Crystal record: AgInTeSe (Cc)

This crystal was modelled from CuInSSe (Cc; itself made from CuInSe2 by substitution) by replacing S by Te, then replacing Cu by Ag.

We optimised the atoms and lattice with plane-wave PBE, keeping the symmetry. For comparison we relaxed it with the machine-learned potential PET-OMat-S.

Computing times, on virtual CPUs of a shared Intel Xeon (Granite Rapids) server
Method | k-points | One run
PBE | 5×5×4 | 3.1 min on 1 CPU
PET-OMat-S | n/a | 1.1 s on 1 CPU
One run is the wall time to compute the 8-atom cell from scratch, at fixed geometry with those k-points, plus any analysis of its bands, orbitals and charges, which differs between methods.

The crystal is monoclinic, Cc (No. 9), with a = 9.026 Å, b = 9.024 Å, c = 7.664 Å, β = 125.2°. Its sites are Te 4a (0.499, 0.622, 0.250); Ag 4a (0.365, 0.364, 0.001); Se 4a (0.001, 0.623, 0.250); In 4a (0.385, 0.116, 0.500). In has 2 Se at 2.66 to 2.67 and 2 Te at 2.84 Å; Ag has 2 Se at 2.68 to 2.69 and 2 Te at 2.80 to 2.81 Å.

Property | PBE | PET-OMat-S
Formation energy (eV/atom) | −0.349 | −0.358
Volume per atom (Å³) | 31.89 | 31.90
Bulk modulus (GPa) | 40 | 39
Highest TO phonon at Γ (cm⁻¹) | 184 | 184

It has no band gap in PBE.

At 0 K, PBE finds no imaginary vibration at the zone centre.